Relaxed structures: SrPtAu11

One point defect at a time was put into SrPtAu11: Au vacancy (site 2 of 7); Au vacancy (site 7 of 7); H interstitial. The perfect cell has 26 atoms. Its lattice was held, and the atoms relaxed.

SrPtAu11 (P-1), relaxed in r2SCAN:
{"group": "P-1", "cell": {"a": 5.661, "b": 7.15, "c": 7.203, "alpha": 81.62, "beta": 67.33, "gamma": 68.08}, "sites": [["Au", "1b", 0, 0, 0.5], ["Au", "1e", 0.5, 0.5, 0], ["Au", "1f", 0.5, 0, 0.5], ["Au", "2i", 0.0132, 0.3503, 0.6549], ["Au", "2i", 0.2845, 0.2159, 0.2145], ["Au", "2i", 0.3238, 0.6485, 0.6534], ["Au", "2i", 0.4976, 0.219, 0.7825], ["Pt", "1c", 0, 0.5, 0], ["Sr", "1a", 0, 0, 0]]}

SrPtAu11 (P-1), relaxed in PBEsol:
{"group": "P-1", "cell": {"a": 5.583, "b": 7.098, "c": 7.133, "alpha": 81.72, "beta": 67.41, "gamma": 68.15}, "sites": [["Au", "1b", 0, 0, 0.5], ["Au", "1e", 0.5, 0.5, 0], ["Au", "1f", 0.5, 0, 0.5], ["Au", "2i", 0.0122, 0.351, 0.6531], ["Au", "2i", 0.2836, 0.2171, 0.2157], ["Au", "2i", 0.3278, 0.648, 0.6522], ["Au", "2i", 0.4978, 0.219, 0.7826], ["Pt", "1c", 0, 0.5, 0], ["Sr", "1a", 0, 0, 0]]}

A neutral Au vacancy (site 2 of 7) in SrPtAu11 (P-1), 26-atom cell, relaxed in r2SCAN:
25
Lattice="-2.8033 -6.635 0.017 -3.0148 0.0196 -6.6222 8.308 -0.0266 -6.661" pbc="T T T"
Au 2.423 -4.353 -10.971
Au 5.265 -2.295 -10.976
Pt 1.145 -6.625 -9.907
Au 0.156 -4.179 -8.901
Au 2.603 -2.319 -8.932
Au -3.049 -5.207 -8.058
Au -0.157 -1.468 -8.059
Au 5.414 -1.483 -8.117
Au 2.618 -5.158 -8.02
Au -1.464 -3.394 -6.668
Au 3.954 -3.248 -6.598
Sr 2.647 -0.004 -6.642
Au 2.646 -5.174 -5.207
Au -0.128 -1.484 -5.246
Au 5.538 -1.435 -5.208
Au -2.924 -5.159 -5.15
Au 2.333 -2.464 -4.365
Au -0.113 -4.323 -4.334
Pt 1.345 -0.017 -3.36
Au -1.507 0.01 -3.311
Au 4.154 -0.013 -3.331
Au -2.776 -4.347 -2.29
Au 0.067 -2.289 -2.296
Au -1.402 -3.317 0.008
Sr 0 0 0

A neutral Au vacancy (site 2 of 7) in SrPtAu11 (P-1), 26-atom cell, relaxed in PBEsol:
25
Lattice="-2.7655 -6.5755 0.0156 -2.9683 0.0158 -6.576 8.1968 -0.0281 -6.6222" pbc="T T T"
Au 2.391 -4.307 -10.902
Au 5.223 -2.295 -10.908
Pt 1.137 -6.581 -9.867
Au 0.088 -4.181 -8.859
Au 2.561 -2.32 -8.89
Au 5.345 -1.469 -8.07
Au -2.984 -5.15 -8.007
Au 2.562 -5.11 -7.989
Au -0.139 -1.468 -8.002
Au -1.434 -3.361 -6.606
Au 3.897 -3.227 -6.577
Sr 2.614 -0.006 -6.599
Au 2.602 -5.12 -5.181
Au -0.099 -1.478 -5.194
Au 5.447 -1.438 -5.176
Au -2.882 -5.118 -5.112
Au -0.098 -4.268 -4.292
Au 2.375 -2.407 -4.324
Au -1.484 0.008 -3.288
Pt 1.326 -0.007 -3.316
Au 4.098 -0.014 -3.311
Au -2.76 -4.293 -2.275
Au 0.072 -2.281 -2.28
Au -1.383 -3.288 0.008
Sr 0 0 0

A neutral Au vacancy (site 7 of 7) in SrPtAu11 (P-1), 26-atom cell, relaxed in r2SCAN:
25
Lattice="-2.8033 -6.635 0.017 -3.0148 0.0196 -6.6222 8.308 -0.0266 -6.661" pbc="T T T"
Au 2.539 -4.364 -10.952
Au 5.299 -2.388 -10.875
Pt 4.021 -0.006 -9.95
Au 2.79 -2.306 -8.957
Au -0.086 -4.412 -8.904
Au -3.114 -5.137 -8.169
Au 2.659 -5.151 -8.083
Au -0.254 -1.409 -8.098
Au 5.458 -1.409 -8.041
Au -1.611 -3.327 -6.672
Au 1.241 -3.299 -6.647
Au 4.081 -3.274 -6.575
Sr 2.651 -0.049 -6.584
Au -2.961 -5.192 -5.187
Au 2.747 -5.208 -5.183
Au -0.2 -1.413 -5.231
Au 5.615 -1.447 -5.184
Au -0.295 -4.324 -4.319
Au 2.45 -2.429 -4.227
Pt 1.325 -0.02 -3.391
Au 4.151 -0.033 -3.356
Au -4.273 -6.606 -3.264
Au -0.02 -2.276 -2.326
Sr -2.795 -6.575 -0.045
Au -1.417 -3.324 -0.018

A neutral Au vacancy (site 7 of 7) in SrPtAu11 (P-1), 26-atom cell, relaxed in PBEsol:
25
Lattice="-2.7655 -6.5755 0.0156 -2.9683 0.0158 -6.576 8.1968 -0.0281 -6.6222" pbc="T T T"
Au 2.501 -4.314 -10.877
Au 5.23 -2.399 -10.786
Pt 3.963 -0.015 -9.89
Au -0.091 -4.342 -8.87
Au 2.714 -2.293 -8.904
Au -3.051 -5.094 -8.106
Au 2.612 -5.115 -8.038
Au -0.241 -1.399 -8.038
Au 5.387 -1.407 -8
Au -1.583 -3.298 -6.617
Au 1.227 -3.274 -6.598
Au 4.026 -3.257 -6.56
Sr 2.617 -0.036 -6.56
Au -2.918 -5.157 -5.156
Au 2.708 -5.163 -5.159
Au -0.188 -1.42 -5.173
Au 5.519 -1.45 -5.149
Au -0.257 -4.28 -4.289
Au 2.481 -2.374 -4.223
Pt 1.309 -0.012 -3.361
Au 4.099 -0.023 -3.331
Au -4.221 -6.55 -3.248
Au -0.013 -2.265 -2.316
Sr -2.761 -6.533 -0.026
Au -1.395 -3.292 -0.015

A neutral H interstitial in SrPtAu11 (P-1), 26-atom cell, relaxed in r2SCAN:
27
Lattice="-2.8033 -6.635 0.017 -3.0148 0.0196 -6.6222 8.308 -0.0266 -6.661" pbc="T T T"
Au 2.441 -4.285 -10.935
Au 4.885 -2.556 -10.87
H 5.233 -0.732 -10.666
Pt 1.119 -6.569 -9.974
Au 4.068 -6.598 -9.836
Au -0.175 -4.31 -8.915
Au 2.569 -2.242 -8.924
Au 2.557 -5.17 -8.058
Au 5.353 -1.399 -8.08
Au -3.035 -5.157 -8.016
Au -0.254 -1.396 -8.035
Au 4.026 -3.311 -6.661
Au 6.845 -3.296 -6.698
Sr 5.457 -6.657 -6.614
Sr -0.207 -6.597 -6.575
Au 1.183 -3.29 -6.599
Au -1.649 -3.239 -6.546
Au -2.999 -5.194 -5.169
Au 2.662 -5.142 -5.172
Au 5.409 -1.374 -5.244
Au -0.151 -1.392 -5.147
Au -0.245 -4.299 -4.278
Au 2.617 -2.285 -4.288
Pt -1.468 -6.622 -3.29
Au 1.323 -6.596 -3.278
Au -2.698 -4.343 -2.267
Au 0.045 -2.273 -2.297

A neutral H interstitial in SrPtAu11 (P-1), 26-atom cell, relaxed in PBEsol:
27
Lattice="-2.7655 -6.5755 0.0156 -2.9683 0.0158 -6.576 8.1968 -0.0281 -6.6222" pbc="T T T"
Au 2.405 -4.246 -10.861
Au 4.862 -2.51 -10.806
H 5.206 -0.699 -10.631
Pt 1.097 -6.523 -9.9
Au 4.008 -6.525 -9.777
Au -0.186 -4.26 -8.856
Au 2.531 -2.25 -8.878
Au -2.979 -5.112 -7.965
Au 2.509 -5.13 -8.005
Au -0.249 -1.387 -7.977
Au 5.292 -1.409 -8.047
Sr 5.379 -6.589 -6.595
Au 1.17 -3.259 -6.552
Au 3.972 -3.29 -6.623
Au 6.754 -3.28 -6.643
Sr -0.203 -6.55 -6.535
Au -1.622 -3.214 -6.497
Au 5.34 -1.372 -5.215
Au -2.95 -5.148 -5.13
Au 2.62 -5.102 -5.136
Au -0.156 -1.387 -5.097
Au 2.585 -2.281 -4.253
Au -0.22 -4.258 -4.24
Pt -1.449 -6.563 -3.264
Au 1.302 -6.552 -3.262
Au -2.657 -4.285 -2.264
Au 0.032 -2.265 -2.283
